Tetragonal Zr3Au2Cd from first principles

Zr3Au2Cd was modelled from Zr3Au2In (P4/mmm) by replacing In by Cd.

The geometry is from r2SCAN (our DFT code, 500 eV cutoff) under symmetry constraints. Values from PBEsol (our DFT code) follow a separate relaxation.

Computing times, on virtual CPUs of a shared AMD EPYC server
Method | k-points | One run
r2SCAN (our DFT code) | 13×13×3 | 40 s on 1 CPU
PBEsol (our DFT code) | 13×13×3 | 24 s on 1 CPU
OFR2 (VASP) | 13×13×3 | not given
r2SCAN+rVV10+SOC (our DFT code) | 13×13×3 | 35 s on 2 CPUs
HSE06 (our DFT code) | 11×11×3 | 30 s on 6 CPUs
HSE03+SOC (our DFT code) | 11×11×3 | 1.9 min on 16 CPUs
One run is the wall time to compute the 6-atom cell from scratch, at fixed geometry with those k-points, plus any analysis of its bands, orbitals and charges, which differs between methods.

The plasma energy is the unscreened one, from the bands' slopes on the Fermi surface, which was sampled on a fine grid of its own, and not on the k-mesh. It is not the plasmon's energy, which is shifted by transitions between bands. Among metals that have been measured, Drude fits to optical data mostly come within 10% of such values for simple and noble metals. They are up to about 40% lower for transition metals and their compounds, and lower still for strongly correlated ones. The mean over directions is a root mean square. Spin-orbit coupling can matter with Au: in tests on metals with 5d elements, it lowered the plasma energy by 5% typically and 17% at most. The resistivity is only the part that phonons cause in a perfect, ordered crystal, by the Boltzmann equation with harmonic phonons and no thermal expansion. In tests, half of 74 compounds measured 1.1 to 2 times r2SCAN's value, or 1.2 to 2.1 times PBEsol's, in part from their defects. A quarter measured more, carbides often several times as much, and a few about a third less than was computed. Spin-orbit coupling is left out, and can matter with Au: in tests with Ta, W, Re, Ir and Pt, leaving it out put the resistivity 4 to 36% low. The mean over directions is the inverse of the mean conductivity, and is near a polycrystal's value.

Property | r2SCAN | PBEsol
Formation energy (eV/atom) | −0.395 | −0.414
Volume per atom (Å³) | 20.08 | 19.41
Resistivity from phonons at 300 K (mean over directions), in μΩ cm | n/a | 23.6
Drude plasma energy (mean over directions), in eV | 5.86 | 6.01

It has no band gap in r2SCAN, and the states at the Fermi level are mainly Zr d. It has none in HSE06 or HSE03+SOC either.

At 0 K, PBEsol finds no imaginary vibration in a supercell of 192 atoms, though the hybrid HSE06 in our DFT code finds it unstable against strain.

The crystal is tetragonal (P4/mmm). Its primitive cell in POSCAR format:
Zr3Au2Cd
1.0
3.0656 0 0
0 3.0656 0
0 0 12.8196
Zr Cd Au
3 1 2
Direct
0 0 0
0 0 0.3213
0 0 0.6787
0.5 0.5 0.5
0.5 0.5 0.1618
0.5 0.5 0.8382